Relaxed structures: Ba2Mg

Films of Ba2Mg with (101) faces were cut to different thicknesses. Each has the bulk's composition, and bare surfaces. The in-plane lattice was held at the bulk's, and all atoms relaxed.

The (101) surface of Ba2Mg (I4/mcm), 5.6 Å film, relaxed in PBEsol (GPAW):
6
Lattice="7.254 0.0014 0 -1.7811 7.0319 0 0 0 16.6902" pbc="T T F"
Ba 2.684 5.411 6.504
Mg -0.898 6.342 7.164
Ba 6.341 2.633 7.322
Ba 2.696 1.627 9.368
Mg 0.9 4.948 9.526
Ba 4.572 5.88 10.186

The (101) surface of Ba2Mg (I4/mcm), 8.4 Å film, relaxed in PBEsol (GPAW):
9
Lattice="7.254 0.0014 0 -1.7811 7.0319 0 0 0 19.4844" pbc="T T F"
Ba 2.716 5.37 6.516
Mg -0.844 6.251 7.182
Ba 6.458 2.599 7.35
Ba 2.782 1.652 9.278
Mg 0.876 4.931 9.742
Ba 4.483 5.974 10.207
Ba 6.279 2.738 12.134
Mg 2.578 3.588 12.302
Ba 0.849 6.823 12.969

The (101) surface of Ba2Mg (I4/mcm), 11.2 Å film, relaxed in PBEsol (GPAW):
12
Lattice="7.254 0.0014 0 -1.7811 7.0319 0 0 0 22.2785" pbc="T T F"
Ba 2.753 5.507 6.52
Mg -0.838 6.359 7.206
Ba 6.474 2.686 7.311
Ba 2.793 1.751 9.291
Mg 0.921 4.959 9.658
Ba 4.482 5.868 10.235
Ba 6.339 2.65 12.043
Mg 2.645 3.558 12.621
Ba 0.773 6.765 12.987
Ba 4.346 5.832 14.967
Mg 4.405 2.158 15.072
Ba 0.814 3.01 15.758

The (101) surface of Ba2Mg (I4/mcm), 14.0 Å film, relaxed in PBEsol (GPAW):
15
Lattice="7.254 0.0014 0 -1.7811 7.0319 0 0 0 25.0727" pbc="T T F"
Ba 2.675 5.447 6.497
Mg -0.903 6.329 7.118
Ba 6.395 2.652 7.327
Ba 2.7 1.687 9.293
Mg 0.878 4.934 9.66
Ba 4.473 5.876 10.186
Ba 6.289 2.663 12.064
Mg 2.66 3.547 12.536
Ba 0.912 6.847 13.009
Ba 4.472 5.876 14.887
Mg 4.443 2.159 15.412
Ba 0.847 3.128 15.78
Ba 0.876 6.947 17.746
Mg 6.233 0.777 17.954
Ba 4.499 4.028 18.576
